Relaxed structures: Ta5NbC4

Hydrostatic pressure was applied to Ta5NbC4. The atoms and the lattice relaxed at each pressure.

Ta5NbC4 (P4/m), relaxed in BEEF-vdW (VASP):
{"group": "P4/m", "cell": {"a": 6.214, "c": 3.156}, "sites": [["C", "4j", 0.1474, 0.3471, 0], ["Nb", "1c", 0.5, 0.5, 0], ["Ta", "1a", 0, 0, 0], ["Ta", "4k", 0.1581, 0.6548, 0.5]]}

Ta5NbC4 (P4/m), relaxed in HSE06 (our DFT code):
{"group": "P4/m", "cell": {"a": 6.16, "c": 3.143}, "sites": [["C", "4j", 0.1467, 0.3469, 0], ["Nb", "1c", 0.5, 0.5, 0], ["Ta", "1a", 0, 0, 0], ["Ta", "4k", 0.1581, 0.6544, 0.5]]}

Ta5NbC4 (P4/m), at 1.5 GPa, relaxed in r2SCAN (our DFT code):
{"group": "P4/m", "cell": {"a": 6.175, "c": 3.142}, "sites": [["C", "4j", 0.1472, 0.3465, 0], ["Nb", "1c", 0.5, 0.5, 0], ["Ta", "1a", 0, 0, 0], ["Ta", "4k", 0.1579, 0.6548, 0.5]]}

Ta5NbC4 (P4/m), at 1.5 GPa, relaxed in PBEsol (our DFT code):
{"group": "P4/m", "cell": {"a": 6.14, "c": 3.122}, "sites": [["C", "4j", 0.1465, 0.3488, 0], ["Nb", "1c", 0.5, 0.5, 0], ["Ta", "1a", 0, 0, 0], ["Ta", "4k", 0.1581, 0.6554, 0.5]]}

Ta5NbC4 (P4/m), at 1.5 GPa, relaxed in BEEF-vdW (VASP):
{"group": "P4/m", "cell": {"a": 6.204, "c": 3.15}, "sites": [["C", "4j", 0.1472, 0.3475, 0], ["Nb", "1c", 0.5, 0.5, 0], ["Ta", "1a", 0, 0, 0], ["Ta", "4k", 0.1581, 0.6548, 0.5]]}

Ta5NbC4 (P4/m), at 1.5 GPa, relaxed in r2SCAN+SOC (our DFT code):
{"group": "P4/m", "cell": {"a": 6.174, "c": 3.139}, "sites": [["C", "4j", 0.1471, 0.3464, 0], ["Nb", "1c", 0.5, 0.5, 0], ["Ta", "1a", 0, 0, 0], ["Ta", "4k", 0.1577, 0.6546, 0.5]]}

Ta5NbC4 (P4/m), at 3 GPa, relaxed in r2SCAN (our DFT code):
{"group": "P4/m", "cell": {"a": 6.165, "c": 3.136}, "sites": [["C", "4j", 0.147, 0.3468, 0], ["Nb", "1c", 0.5, 0.5, 0], ["Ta", "1a", 0, 0, 0], ["Ta", "4k", 0.1579, 0.6548, 0.5]]}

Ta5NbC4 (P4/m), at 3 GPa, relaxed in PBEsol (our DFT code):
{"group": "P4/m", "cell": {"a": 6.13, "c": 3.117}, "sites": [["C", "4j", 0.1463, 0.3491, 0], ["Nb", "1c", 0.5, 0.5, 0], ["Ta", "1a", 0, 0, 0], ["Ta", "4k", 0.1581, 0.6555, 0.5]]}

Ta5NbC4 (P4/m), at 3 GPa, relaxed in BEEF-vdW (VASP):
{"group": "P4/m", "cell": {"a": 6.194, "c": 3.144}, "sites": [["C", "4j", 0.1469, 0.3478, 0], ["Nb", "1c", 0.5, 0.5, 0], ["Ta", "1a", 0, 0, 0], ["Ta", "4k", 0.1581, 0.6549, 0.5]]}

Ta5NbC4 (P4/m), at 3 GPa, relaxed in r2SCAN+SOC (our DFT code):
{"group": "P4/m", "cell": {"a": 6.165, "c": 3.133}, "sites": [["C", "4j", 0.1469, 0.3467, 0], ["Nb", "1c", 0.5, 0.5, 0], ["Ta", "1a", 0, 0, 0], ["Ta", "4k", 0.1577, 0.6546, 0.5]]}

Ta5NbC4 (P4/m), at 6 GPa, relaxed in r2SCAN (our DFT code):
{"group": "P4/m", "cell": {"a": 6.146, "c": 3.125}, "sites": [["C", "4j", 0.1466, 0.3474, 0], ["Nb", "1c", 0.5, 0.5, 0], ["Ta", "1a", 0, 0, 0], ["Ta", "4k", 0.1579, 0.6549, 0.5]]}

Ta5NbC4 (P4/m), at 6 GPa, relaxed in PBEsol (our DFT code):
{"group": "P4/m", "cell": {"a": 6.111, "c": 3.106}, "sites": [["C", "4j", 0.1459, 0.3496, 0], ["Nb", "1c", 0.5, 0.5, 0], ["Ta", "1a", 0, 0, 0], ["Ta", "4k", 0.1582, 0.6555, 0.5]]}

Ta5NbC4 (P4/m), at 6 GPa, relaxed in BEEF-vdW (VASP):
{"group": "P4/m", "cell": {"a": 6.174, "c": 3.133}, "sites": [["C", "4j", 0.1465, 0.3484, 0], ["Nb", "1c", 0.5, 0.5, 0], ["Ta", "1a", 0, 0, 0], ["Ta", "4k", 0.1581, 0.6549, 0.5]]}

Ta5NbC4 (P4/m), at 6 GPa, relaxed in r2SCAN+SOC (our DFT code):
{"group": "P4/m", "cell": {"a": 6.146, "c": 3.122}, "sites": [["C", "4j", 0.1465, 0.3473, 0], ["Nb", "1c", 0.5, 0.5, 0], ["Ta", "1a", 0, 0, 0], ["Ta", "4k", 0.1578, 0.6547, 0.5]]}

Ta5NbC4 (P4/m), at 6 GPa, relaxed in HSE06 (our DFT code):
{"group": "P4/m", "cell": {"a": 6.123, "c": 3.121}, "sites": [["C", "4j", 0.1459, 0.3483, 0], ["Nb", "1c", 0.5, 0.5, 0], ["Ta", "1a", 0, 0, 0], ["Ta", "4k", 0.1581, 0.6545, 0.5]]}
